Monoclinic WTi2O6 from first principles

The starting structure is that of TiO2 (P3_121), with 1/3 of the Ti replaced by W in one ordered arrangement.

Method
The geometry is from PBEsol (our DFT code, 420 eV cutoff) under symmetry constraints. Single-point runs followed with the hybrid HSE06 (our DFT code) and MN15-L (VASP). Values from the machine-learned potential MACE-MPA-0 follow a separate relaxation.

Computing times, on virtual CPUs of a shared AMD EPYC server
Method | k-points | One run
PBEsol (our DFT code) | 7×7×5 | 2 min on 1 CPU
MN15-L (VASP) | 7×7×5 | not given
r2SCAN (GPAW) | 7×7×5 | not given
HSE06 (our DFT code) | 7×7×5 | 2.9 min on 8 CPUs
MACE-MPA-0 | n/a | under 1 s on 1 CPU
PBEsol+DMFT (w2dynamics) | 8×8×6 | not given
One run is the wall time to compute the 9-atom cell from scratch, at fixed geometry with those k-points, plus any analysis of its bands, orbitals and charges, which differs between methods. DMFT's k-points and times are for primitive cells, which can have fewer atoms, and one run covers its bands and all the iterations of its loop.

The relaxed crystal lies within 0.1 Å of the higher symmetry C222. In a test of crystals so near a higher symmetry, about one in twenty had stopped over 1 meV per atom short of its minimum. HSE06 tends to make a metal's bands too wide and its moments too large, so a GGA is often nearer to measurement. MN15-L is a nonseparable meta-GGA of the Minnesota family, fitted mostly to molecules. The density of states is a broadened average over interpolated bands, and can be 20% or more from the value at the Fermi level itself. The spins were started parallel, and another order may lie lower.

Structure
The crystal is monoclinic (C2). Its primitive cell in extended XYZ format, in Å:
9
Lattice="5.0071 -2.8617 -0.0053 5.0071 2.8617 -0.0053 -0.0036 0 6.5224" pbc="T T T"
O 6.104 -0.968 1.087
O 2.091 -0.008 3.25
O 6.099 0.977 5.422
O 3.907 -0.968 5.424
O 7.919 -0.008 3.262
O 3.912 0.977 1.09
Ti 7.507 1.428 4.286
Ti 2.503 1.428 2.226
W 5.007 0.005 -0.005

Properties
Property | Method and value
Formation energy (eV/atom) | PBEsol gives −2.456
Spin moment per atom (μB) | PBEsol gives 0.14, HSE06 gives 0.22, MN15-L gives 0.22
Volume per atom (Å³) | PBEsol gives 20.77, MACE-MPA-0 gives 21.04
Bulk modulus (GPa) | MACE-MPA-0 gives 44
Density of states at E_F (states/eV per atom) | PBEsol gives 0.52, HSE06 gives 0.11, MN15-L gives 0.17

It has no band gap in PBEsol, and the states at the Fermi level are mainly Ti d and W d. It has none in HSE06 either. Dynamical mean-field theory (PBEsol+DMFT in w2dynamics; U = 4.6 eV and J = 0.57 eV on Ti d; a static U of 8 eV on O p) describes the paramagnet at 600 K. Such results depend on U and J, and some true Mott insulators stay metals. The paramagnet is a Fermi liquid. It has a mass enhancement of 1.1 and no large unscreened d moment.

Stability
At 0 K, MACE-MPA-0 finds a vibration that is very soft or unstable.